Crystal record: AuNiGa2 (P3m1)

This crystal was built from AgCuIn2 (P3m1; itself made from Ag by substitution) by replacing Cu by Ni, then replacing Ag by Au, then replacing In by Ga.

Method
PBEsol: plane-wave DFT (VASP), gave the structure
PET-OMat-S: machine-learned potential, relaxed for itself

Computing times, on virtual CPUs of a shared Intel Xeon server
Method | k-points | One run
PBEsol (VASP) | 14×14×5 | 75 s on 1 CPU
PET-OMat-S | n/a | under 1 s on 1 CPU
One run is the wall time to compute the 4-atom cell from scratch, at fixed geometry with those k-points, plus any analysis of its bands, orbitals and charges, which differs between methods.

A machine-learned potential finds that this structure, once disturbed, distorts and gains at least 61 meV per atom. In a related crystal, the mean Fermi velocity still moved on a denser k-mesh. The properties listed below are for a state with no moment on Ni. The Fermi velocity is from interpolated bands, which at times puts it 10 to 20% too low. The density of states is a broadened average over interpolated bands, and can be 20% or more from the value at the Fermi level itself.

Structure
data_AuNiGa2
_symmetry_space_group_name_H-M 'P3m1'
_symmetry_Int_Tables_number 156
_cell_length_a 2.901
_cell_length_b 2.901
_cell_length_c 8.224
_cell_angle_alpha 90
_cell_angle_beta 90
_cell_angle_gamma 120
loop_
_atom_site_label
_atom_site_fract_x
_atom_site_fract_y
_atom_site_fract_z
Ni1 0 0 0.0163
Au1 0.6667 0.3333 0.763
Ga1 0 0 0.4974
Ga2 0.3333 0.6667 0.2234

Stability
At 0 K, PET-OMat-S finds it unstable against strain.

Properties
Formation energy (eV/atom): PBEsol gives −0.059, PET-OMat-S gives −0.042
Volume per atom (Å³): PBEsol gives 14.98, PET-OMat-S gives 15.75
Density of states at E_F (states/eV per atom): PBEsol gives 0.43
Mean Fermi velocity (10⁵ m/s): PBEsol gives 6.3

It has no band gap in PBEsol. r2SCAN+rVV10 in the program VASP has no result, as its cell changes shape by over a third as it relaxes.